Relaxed structures: CaCu2ZrS4

In CaCu2ZrS4, every Cu atom was replaced by Li, Na, Au or Hg. Each began in the structure of CaCu2ZrS4, and the atoms and the lattice relaxed within its symmetry.

CaNa2ZrS4 (Pc), held on the lattice of CaCu2ZrS4, relaxed in PBEsol (Quantum ESPRESSO):
{"group": "Pc", "cell": {"a": 6.265, "b": 6.767, "c": 6.5, "beta": 96.57}, "sites": [["Ca", "2a", 0.6761, 0.2002, 0.2949], ["Na", "2a", 0.0664, 0.0863, 0.0444], ["Na", "2a", 0.912, 0.4503, 0.9889], ["S", "2a", 0.1517, 0.3535, 0.3053], ["S", "2a", 0.4373, 0.0279, 0.9816], ["S", "2a", 0.5307, 0.4714, 0.9991], ["S", "2a", 0.9094, 0.1977, 0.6948], ["Zr", "2a", 0.3164, 0.297, 0.6911]]}
